Computed properties of Sc6HfZrO12 (Pm)

This crystal was derived from Sc3ZrO6 (P21/m) by replacing 50% of the Zr by Hf in an ordered pattern.

The geometry is from r2SCAN (our DFT code, 500 eV cutoff) under symmetry constraints. Values from the hybrid HSE06 (our DFT code) and the machine-learned potential MACE-MPA-0 follow a separate relaxation.

Computing times, on virtual CPUs of a shared AMD EPYC server
Method | k-points | One run
r2SCAN (our DFT code) | 4×10×4 | 4 min on 1 CPU
TASK (VASP) | 4×10×4 | not given
r2SCAN (our DFT code, second run) | 4×10×4 | 3 min on 1 CPU
HSE06 (our DFT code) | 4×10×4 | 2.1 min on 8 CPUs
MACE-MPA-0 | n/a | under 1 s on 1 CPU
One run is the wall time to compute the 20-atom cell from scratch, at fixed geometry with those k-points, plus any analysis of its bands, orbitals and charges, which differs between methods.

HSE06 tends to make a metal's bands too wide and its moments too large, so a GGA is often nearer to measurement. The density of states is a broadened average over interpolated bands, and can be 20% or more from the value at the Fermi level itself.

Monoclinic, Pm (No. 6), with a = 8.495 Å, b = 3.118 Å, c = 8.711 Å, β = 107.1°
O 1b (0.033, 1/2, 0.392), 1a (0.967, 0, 0.606), 1b (0.096, 1/2, 0.932), 1a (0.904, 0, 0.067), 1b (0.385, 1/2, 0.534), 1a (0.609, 0, 0.460), 1b (0.579, 1/2, 0.909), 1a (0.423, 0, 0.097), 1b (0.685, 1/2, 0.247), 1a (0.314, 0, 0.754), 1b (0.760, 1/2, 0.721), 1a (0.244, 0, 0.279)
Sc 1b (0.069, 1/2, 0.169), 1a (0.932, 0, 0.831), 1b (0.331, 1/2, 0.918), 1a (0.671, 0, 0.084), 1b (0.822, 1/2, 0.490), 1a (0.179, 0, 0.510)
Hf 1b (0.450, 1/2, 0.308)
Zr 1a (0.548, 0, 0.692)

Property | r2SCAN | HSE06 | MACE-MPA-0
Formation energy (eV/atom) | −3.675 | −3.531 | −3.522
Volume per atom (Å³) | 11.03 | 10.97 | 11.22
Bulk modulus (GPa) | 202 | n/a | 173
Density of states within 0.4 eV of E_F (states/eV per atom) | 0.12 | 0.06 | n/a
Shear modulus (GPa) | 95 | n/a | 78

It has no band gap in r2SCAN. It has none in HSE06 either.

At 0 K, PBEsol in our DFT code finds no imaginary vibration at the zone centre.